Relaxed structures: Pb3Si2C3

Sheets with different numbers of (0001) layers were taken from layered Pb3Si2C3, stacked as in the bulk. Indices refer to the conventional cell of the ordered crystal (P3m1). Each sheet stands free in vacuum, and its atoms and in-plane lattice relaxed.

A sheet of Pb3Si2C3 (P3m1), 1 layer, relaxed in rev-vdW-DF2 (VASP):
8
Lattice="3.2599 0 0 -1.63 2.8232 0 0 0 25.128" pbc="T T F"
Pb 0 0 6.515
C 0 0 9.092
Si 0 1.882 9.427
Pb 0 1.882 12.327
C 0 0 13.668
C 0 0 15.101
Si 1.63 0.941 15.872
Pb 1.63 0.941 18.645

A sheet of Pb3Si2C3 (P3m1), 2 layers, relaxed in rev-vdW-DF2 (VASP):
16
Lattice="3.2632 0 0 -1.6316 2.826 0 0 0 40.574" pbc="T T F"
Pb 0 0 6.552
C 0 0 9.101
Si 0 1.884 9.453
Pb 0 1.884 12.311
C 0 0 13.616
C 0 0 15.066
Si 1.632 0.942 15.806
Pb 1.632 0.942 18.582
Pb 0 0 21.951
C 0 0 24.57
Si 0 1.884 24.894
Pb 0 1.884 27.797
C 0 0 29.137
C 0 0 30.57
Si 1.632 0.942 31.341
Pb 1.632 0.942 34.113
